Relaxed structures: HfNbZn6

In HfNbZn6, every Hf atom was replaced by Ti or Zr. Each began in the structure of HfNbZn6, and the atoms and the lattice relaxed within its symmetry.

HfNbZn6 (P4/mmm), relaxed in GAM (VASP):
{"group": "P4/mmm", "cell": {"a": 4.013, "c": 8.047}, "sites": [["Hf", "1a", 0, 0, 0], ["Nb", "1b", 0, 0, 0.5], ["Zn", "1c", 0.5, 0.5, 0], ["Zn", "1d", 0.5, 0.5, 0.5], ["Zn", "4i", 0, 0.5, 0.2563]]}

HfNbZn6 (P4/mmm), relaxed in optB86b-vdW (VASP):
{"group": "P4/mmm", "cell": {"a": 3.957, "c": 7.926}, "sites": [["Hf", "1a", 0, 0, 0], ["Nb", "1b", 0, 0, 0.5], ["Zn", "1c", 0.5, 0.5, 0], ["Zn", "1d", 0.5, 0.5, 0.5], ["Zn", "4i", 0, 0.5, 0.2558]]}

HfNbZn6 (P4/mmm), relaxed in TPSS (VASP):
{"group": "P4/mmm", "cell": {"a": 3.929, "c": 7.871}, "sites": [["Hf", "1a", 0, 0, 0], ["Nb", "1b", 0, 0, 0.5], ["Zn", "1c", 0.5, 0.5, 0], ["Zn", "1d", 0.5, 0.5, 0.5], ["Zn", "4i", 0, 0.5, 0.2553]]}

HfNbZn6 (P4/mmm), relaxed in optB88-vdW (SIESTA):
{"group": "P4/mmm", "cell": {"a": 3.939, "c": 7.925}, "sites": [["Hf", "1a", 0, 0, 0], ["Nb", "1b", 0, 0, 0.5], ["Zn", "1c", 0.5, 0.5, 0], ["Zn", "1d", 0.5, 0.5, 0.5], ["Zn", "4i", 0, 0.5, 0.2557]]}

TiNbZn6 (P4/mmm), relaxed in GAM (VASP):
{"group": "P4/mmm", "cell": {"a": 3.962, "c": 7.916}, "sites": [["Nb", "1b", 0, 0, 0.5], ["Ti", "1a", 0, 0, 0], ["Zn", "1c", 0.5, 0.5, 0], ["Zn", "1d", 0.5, 0.5, 0.5], ["Zn", "4i", 0, 0.5, 0.2491]]}

TiNbZn6 (P4/mmm), relaxed in optB86b-vdW (VASP):
{"group": "P4/mmm", "cell": {"a": 3.903, "c": 7.796}, "sites": [["Nb", "1b", 0, 0, 0.5], ["Ti", "1a", 0, 0, 0], ["Zn", "1c", 0.5, 0.5, 0], ["Zn", "1d", 0.5, 0.5, 0.5], ["Zn", "4i", 0, 0.5, 0.2476]]}

TiNbZn6 (P4/mmm), relaxed in TPSS (VASP):
{"group": "P4/mmm", "cell": {"a": 3.874, "c": 7.734}, "sites": [["Nb", "1b", 0, 0, 0.5], ["Ti", "1a", 0, 0, 0], ["Zn", "1c", 0.5, 0.5, 0], ["Zn", "1d", 0.5, 0.5, 0.5], ["Zn", "4i", 0, 0.5, 0.2471]]}

TiNbZn6 (P4/mmm), relaxed in HSE06 (our DFT code):
{"group": "P4/mmm", "cell": {"a": 3.925, "c": 7.822}, "sites": [["Nb", "1b", 0, 0, 0.5], ["Ti", "1a", 0, 0, 0], ["Zn", "1c", 0.5, 0.5, 0], ["Zn", "1d", 0.5, 0.5, 0.5], ["Zn", "4i", 0, 0.5, 0.2494]]}

ZrNbZn6 (P4/mmm), relaxed in GAM (VASP):
{"group": "P4/mmm", "cell": {"a": 4.034, "c": 8.064}, "sites": [["Nb", "1b", 0, 0, 0.5], ["Zn", "1c", 0.5, 0.5, 0], ["Zn", "1d", 0.5, 0.5, 0.5], ["Zn", "4i", 0, 0.5, 0.2575], ["Zr", "1a", 0, 0, 0]]}

ZrNbZn6 (P4/mmm), relaxed in optB86b-vdW (VASP):
{"group": "P4/mmm", "cell": {"a": 3.978, "c": 7.944}, "sites": [["Nb", "1b", 0, 0, 0.5], ["Zn", "1c", 0.5, 0.5, 0], ["Zn", "1d", 0.5, 0.5, 0.5], ["Zn", "4i", 0, 0.5, 0.2575], ["Zr", "1a", 0, 0, 0]]}

ZrNbZn6 (P4/mmm), relaxed in TPSS (VASP):
{"group": "P4/mmm", "cell": {"a": 3.949, "c": 7.892}, "sites": [["Nb", "1b", 0, 0, 0.5], ["Zn", "1c", 0.5, 0.5, 0], ["Zn", "1d", 0.5, 0.5, 0.5], ["Zn", "4i", 0, 0.5, 0.2571], ["Zr", "1a", 0, 0, 0]]}

ZrNbZn6 (P4/mmm), relaxed in HSE06 (our DFT code):
{"group": "P4/mmm", "cell": {"a": 3.996, "c": 7.995}, "sites": [["Nb", "1b", 0, 0, 0.5], ["Zn", "1c", 0.5, 0.5, 0], ["Zn", "1d", 0.5, 0.5, 0.5], ["Zn", "4i", 0, 0.5, 0.2594], ["Zr", "1a", 0, 0, 0]]}

ZrNbZn6 (P4/mmm), relaxed in optB88-vdW (SIESTA):
{"group": "P4/mmm", "cell": {"a": 3.959, "c": 7.935}, "sites": [["Nb", "1b", 0, 0, 0.5], ["Zn", "1c", 0.5, 0.5, 0], ["Zn", "1d", 0.5, 0.5, 0.5], ["Zn", "4i", 0, 0.5, 0.2567], ["Zr", "1a", 0, 0, 0]]}
